Relaxed structures: TiAg2

In TiAg2, every Ti atom was replaced by Mn or Hf. Each began in the structure of TiAg2, and the atoms and the lattice relaxed within its symmetry.

TiAg2 (P4/nmm), relaxed in PBEsol (our DFT code):
{"group": "P4/nmm", "origin": 2, "cell": {"a": 2.835, "c": 12.409}, "sites": [["Ag", "2c", 0.25, 0.25, 0.2484], ["Ag", "2c", 0.25, 0.25, 0.5832], ["Ti", "2c", 0.25, 0.25, 0.9232]]}

TiAg2 (P4/nmm), relaxed in optB88-vdW (VASP):
{"group": "P4/nmm", "origin": 2, "cell": {"a": 2.872, "c": 12.634}, "sites": [["Ag", "2c", 0.25, 0.25, 0.2458], ["Ag", "2c", 0.25, 0.25, 0.5839], ["Ti", "2c", 0.25, 0.25, 0.9248]]}

TiAg2 (P4/nmm), relaxed in OFR2 (VASP):
{"group": "P4/nmm", "origin": 2, "cell": {"a": 2.843, "c": 12.462}, "sites": [["Ag", "2c", 0.25, 0.25, 0.2484], ["Ag", "2c", 0.25, 0.25, 0.5831], ["Ti", "2c", 0.25, 0.25, 0.9233]]}

TiAg2 (P4/nmm), relaxed in HISS (our DFT code):
{"group": "P4/nmm", "origin": 2, "cell": {"a": 2.862, "c": 12.777}, "sites": [["Ag", "2c", 0.25, 0.25, 0.2465], ["Ag", "2c", 0.25, 0.25, 0.5838], ["Ti", "2c", 0.25, 0.25, 0.9271]]}

TiAg2 (P4/nmm), relaxed in HSE06 (our DFT code):
{"group": "P4/nmm", "origin": 2, "cell": {"a": 2.866, "c": 12.76}, "sites": [["Ag", "2c", 0.25, 0.25, 0.2465], ["Ag", "2c", 0.25, 0.25, 0.5837], ["Ti", "2c", 0.25, 0.25, 0.9265]]}

TiAg2 (P4/nmm), relaxed in LDA (SIESTA):
{"group": "P4/nmm", "origin": 2, "cell": {"a": 2.8, "c": 12.224}, "sites": [["Ag", "2c", 0.25, 0.25, 0.2487], ["Ag", "2c", 0.25, 0.25, 0.5832], ["Ti", "2c", 0.25, 0.25, 0.9226]]}

MnAg2 (P4/nmm), spin-polarized, not the ground state, relaxed in optB88-vdW (VASP):
{"group": "P4/nmm", "origin": 2, "cell": {"a": 2.864, "c": 11.926}, "sites": [["Ag", "2c", 0.25, 0.25, 0.2322], ["Ag", "2c", 0.25, 0.25, 0.5888], ["Mn", "2c", 0.25, 0.25, 0.93]]}

MnAg2 (P4/nmm), spin-polarized, not the ground state, relaxed in r2SCAN (VASP):
{"group": "P4/nmm", "origin": 2, "cell": {"a": 2.872, "c": 12.104}, "sites": [["Ag", "2c", 0.25, 0.25, 0.2391], ["Ag", "2c", 0.25, 0.25, 0.5864], ["Mn", "2c", 0.25, 0.25, 0.9242]]}

MnAg2 (P4/nmm), spin-polarized, not the ground state, relaxed in OFR2 (VASP):
{"group": "P4/nmm", "origin": 2, "cell": {"a": 2.828, "c": 11.874}, "sites": [["Ag", "2c", 0.25, 0.25, 0.236], ["Ag", "2c", 0.25, 0.25, 0.5875], ["Mn", "2c", 0.25, 0.25, 0.9276]]}

MnAg2 (P4/nmm), spin-polarized, not the ground state, relaxed in HSE06 (our DFT code) (doubtful):
{"group": "P4/nmm", "origin": 2, "cell": {"a": 2.945, "c": 12.324}, "sites": [["Ag", "2c", 0.25, 0.25, 0.2482], ["Ag", "2c", 0.25, 0.25, 0.5834], ["Mn", "2c", 0.25, 0.25, 0.9124]]}

HfAg2 (P4/nmm), relaxed in optB88-vdW (VASP):
{"group": "P4/nmm", "origin": 2, "cell": {"a": 3.191, "c": 11.261}, "sites": [["Ag", "2c", 0.25, 0.25, 0.2637], ["Ag", "2c", 0.25, 0.25, 0.5782], ["Hf", "2c", 0.25, 0.25, 0.91]]}

HfAg2 (P4/nmm), relaxed in r2SCAN (VASP):
{"group": "P4/nmm", "origin": 2, "cell": {"a": 3.168, "c": 11.29}, "sites": [["Ag", "2c", 0.25, 0.25, 0.2653], ["Ag", "2c", 0.25, 0.25, 0.5779], ["Hf", "2c", 0.25, 0.25, 0.9094]]}

HfAg2 (P4/nmm), relaxed in OFR2 (VASP):
{"group": "P4/nmm", "origin": 2, "cell": {"a": 3.151, "c": 11.133}, "sites": [["Ag", "2c", 0.25, 0.25, 0.2663], ["Ag", "2c", 0.25, 0.25, 0.5775], ["Hf", "2c", 0.25, 0.25, 0.9085]]}

HfAg2 (P4/nmm), relaxed in HISS (our DFT code):
{"group": "P4/nmm", "origin": 2, "cell": {"a": 3.187, "c": 11.43}, "sites": [["Ag", "2c", 0.25, 0.25, 0.2659], ["Ag", "2c", 0.25, 0.25, 0.578], ["Hf", "2c", 0.25, 0.25, 0.9106]]}

HfAg2 (P4/nmm), relaxed in HSE06 (our DFT code):
{"group": "P4/nmm", "origin": 2, "cell": {"a": 3.192, "c": 11.386}, "sites": [["Ag", "2c", 0.25, 0.25, 0.2658], ["Ag", "2c", 0.25, 0.25, 0.5779], ["Hf", "2c", 0.25, 0.25, 0.9103]]}

HfAg2 (P4/nmm), relaxed in LDA (SIESTA):
{"group": "P4/nmm", "origin": 2, "cell": {"a": 3.107, "c": 10.907}, "sites": [["Ag", "2c", 0.25, 0.25, 0.2668], ["Ag", "2c", 0.25, 0.25, 0.5773], ["Hf", "2c", 0.25, 0.25, 0.9081]]}

MnAg2 (P4/nmm), held on the lattice of TiAg2, spin-polarized, relaxed in PBEsol (our DFT code):
{"group": "P4/nmm", "origin": 2, "cell": {"a": 2.835, "c": 12.409}, "sites": [["Ag", "2c", 0.25, 0.25, 0.2335], ["Ag", "2c", 0.25, 0.25, 0.5881], ["Mn", "2c", 0.25, 0.25, 0.9294]]}

MnAg2 (P4/nmm), held on the lattice of TiAg2, spin-polarized, relaxed in optB88-vdW (VASP):
{"group": "P4/nmm", "origin": 2, "cell": {"a": 2.872, "c": 12.634}, "sites": [["Ag", "2c", 0.25, 0.25, 0.2318], ["Ag", "2c", 0.25, 0.25, 0.5885], ["Mn", "2c", 0.25, 0.25, 0.9305]]}

MnAg2 (P4/nmm), held on the lattice of TiAg2, spin-polarized, relaxed in r2SCAN (VASP):
{"group": "P4/nmm", "origin": 2, "cell": {"a": 2.861, "c": 12.629}, "sites": [["Ag", "2c", 0.25, 0.25, 0.2418], ["Ag", "2c", 0.25, 0.25, 0.5854], ["Mn", "2c", 0.25, 0.25, 0.9209]]}

MnAg2 (P4/nmm), held on the lattice of TiAg2, spin-polarized, relaxed in OFR2 (VASP):
{"group": "P4/nmm", "origin": 2, "cell": {"a": 2.843, "c": 12.463}, "sites": [["Ag", "2c", 0.25, 0.25, 0.2368], ["Ag", "2c", 0.25, 0.25, 0.587], ["Mn", "2c", 0.25, 0.25, 0.9274]]}

MnAg2 (P4/nmm), held on the lattice of TiAg2, spin-polarized, relaxed in HSE06 (our DFT code) (doubtful):
{"group": "P4/nmm", "origin": 2, "cell": {"a": 2.867, "c": 12.759}, "sites": [["Ag", "2c", 0.25, 0.25, 0.2478], ["Ag", "2c", 0.25, 0.25, 0.5835], ["Mn", "2c", 0.25, 0.25, 0.9139]]}
